Relaxed structures: MgLa2VO6

In MgLa2VO6, every Mg atom was replaced by Ca, Zn or Cd. Each began in the structure of MgLa2VO6, and the atoms and the lattice relaxed within its symmetry.

MgLa2VO6 (R-3), spin-polarized, relaxed in r2SCAN+D3(BJ):
{"group": "R-3", "cell": {"a": 5.553, "c": 13.211}, "sites": [["La", "6c", 0, 0, 0.2505], ["Mg", "3a", 0, 0, 0], ["O", "18f", 0.0097, 0.4397, 0.2476], ["V", "3b", 0, 0, 0.5]]}

CaLa2VO6 (R-3), spin-polarized, relaxed in HSE06:
{"group": "R-3", "cell": {"a": 5.828, "c": 13.501}, "sites": [["Ca", "3a", 0, 0, 0], ["La", "6c", 0, 0, 0.2607], ["O", "18f", 0.0385, 0.423, 0.2481], ["V", "3b", 0, 0, 0.5]]}

CaLa2VO6 (R-3), spin-polarized, relaxed in PBEsol:
{"group": "R-3", "cell": {"a": 5.806, "c": 13.382}, "sites": [["Ca", "3a", 0, 0, 0], ["La", "6c", 0, 0, 0.2608], ["O", "18f", 0.038, 0.424, 0.2488], ["V", "3b", 0, 0, 0.5]]}

CaLa2VO6 (R-3), spin-polarized, relaxed in r2SCAN+D3(BJ):
{"group": "R-3", "cell": {"a": 5.817, "c": 13.437}, "sites": [["Ca", "3a", 0, 0, 0], ["La", "6c", 0, 0, 0.2583], ["O", "18f", 0.0354, 0.4235, 0.2477], ["V", "3b", 0, 0, 0.5]]}

ZnLa2VO6 (R-3), spin-polarized, relaxed in r2SCAN+D3(BJ):
{"group": "R-3", "cell": {"a": 5.589, "c": 13.205}, "sites": [["La", "6c", 0, 0, 0.2504], ["O", "18f", 0.0128, 0.4358, 0.2474], ["V", "3b", 0, 0, 0.5], ["Zn", "3a", 0, 0, 0]]}

CdLa2VO6 (R-3), spin-polarized, relaxed in PBEsol:
{"group": "R-3", "cell": {"a": 5.795, "c": 13.332}, "sites": [["Cd", "3a", 0, 0, 0], ["La", "6c", 0, 0, 0.2584], ["O", "18f", 0.0383, 0.4231, 0.2488], ["V", "3b", 0, 0, 0.5]]}

CdLa2VO6 (R-3), spin-polarized, relaxed in r2SCAN:
{"group": "R-3", "cell": {"a": 5.822, "c": 13.425}, "sites": [["Cd", "3a", 0, 0, 0], ["La", "6c", 0, 0, 0.2569], ["O", "18f", 0.0353, 0.423, 0.2476], ["V", "3b", 0, 0, 0.5]]}

CdLa2VO6 (R-3), spin-polarized, relaxed in r2SCAN+D3(BJ):
{"group": "R-3", "cell": {"a": 5.804, "c": 13.366}, "sites": [["Cd", "3a", 0, 0, 0], ["La", "6c", 0, 0, 0.2562], ["O", "18f", 0.0345, 0.423, 0.2475], ["V", "3b", 0, 0, 0.5]]}

CdLa2VO6 (R-3), held on the lattice of MgLa2VO6, spin-polarized, relaxed in HSE06:
{"group": "R-3", "cell": {"a": 5.559, "c": 13.241}, "sites": [["Cd", "3a", 0, 0, 0], ["La", "6c", 0, 0, 0.2521], ["O", "18f", 0.0279, 0.4252, 0.2458], ["V", "3b", 0, 0, 0.5]]}

CdLa2VO6 (R-3), held on the lattice of MgLa2VO6, spin-polarized, relaxed in PBEsol:
{"group": "R-3", "cell": {"a": 5.533, "c": 13.212}, "sites": [["Cd", "3a", 0, 0, 0], ["La", "6c", 0, 0, 0.2521], ["O", "18f", 0.0286, 0.4259, 0.2466], ["V", "3b", 0, 0, 0.5]]}

CdLa2VO6 (R-3), held on the lattice of MgLa2VO6, spin-polarized, relaxed in r2SCAN:
{"group": "R-3", "cell": {"a": 5.572, "c": 13.263}, "sites": [["Cd", "3a", 0, 0, 0], ["La", "6c", 0, 0, 0.2518], ["O", "18f", 0.0268, 0.4257, 0.2458], ["V", "3b", 0, 0, 0.5]]}

CdLa2VO6 (R-3), held on the lattice of MgLa2VO6, spin-polarized, relaxed in r2SCAN+D3(BJ):
{"group": "R-3", "cell": {"a": 5.553, "c": 13.211}, "sites": [["Cd", "3a", 0, 0, 0], ["La", "6c", 0, 0, 0.2517], ["O", "18f", 0.0265, 0.4259, 0.2458], ["V", "3b", 0, 0, 0.5]]}
